Computed properties of TiRh4In3 (I4/mmm)

The starting structure is a calculated one from the Alexandria database (agm005917621).

Method
Structure relaxed by r2SCAN in the program VASP. Relaxed separately: PBEsol (GPAW) and the machine-learned potential MACE-MPA-0.

Computing times, on virtual CPUs of a shared Intel Xeon server
Method | k-points | One run
r2SCAN (VASP) | 9×9×9 | not given
r2SCAN (GPAW) | 9×9×9 | 17 min on 8 CPUs
PBEsol (GPAW) | 9×9×9 | 4.8 min on 8 CPUs
r2SCAN-L (VASP) | 9×9×9 | not given
LAK (VASP) | 9×9×9 | not given
MACE-MPA-0 | n/a | under 1 s on 1 CPU
One run is the wall time to compute the 8-atom cell from scratch, at fixed geometry with those k-points, plus any analysis of its bands, orbitals and charges, which differs between methods.

The density of states is a broadened average over interpolated bands, and can be 20% or more from the value at the Fermi level itself.

Structure
The crystal is tetragonal (I4/mmm). Its primitive cell in POSCAR format:
TiRh4In3
1.0
0 -4.3104 0
-4.3104 0 0
2.1552 -2.1552 -6.917
Ti Rh In
1 4 3
Direct
0 0 0
0.6196 0.8804 0.7609
0.3804 0.1196 0.2391
0.1196 0.3804 0.7609
0.8804 0.6196 0.2391
0.5 0.5 0
0.2499 0.7501 0.5002
0.7501 0.2499 0.4998

Stability
At 0 K, MACE-MPA-0 finds no imaginary vibration in a supercell of 32 atoms.

Properties
Property | r2SCAN | PBEsol | MACE-MPA-0
Formation energy (eV/atom) | −0.635 | −0.573 | −0.551
Volume per atom (Å³) | 16.06 | 15.82 | 16.50
Bulk modulus (GPa) | n/a | n/a | 128
Density of states at E_F (states/eV per atom) | 0.43 | 0.44 | n/a

It has no band gap in r2SCAN, and the states at the Fermi level are mainly Rh d.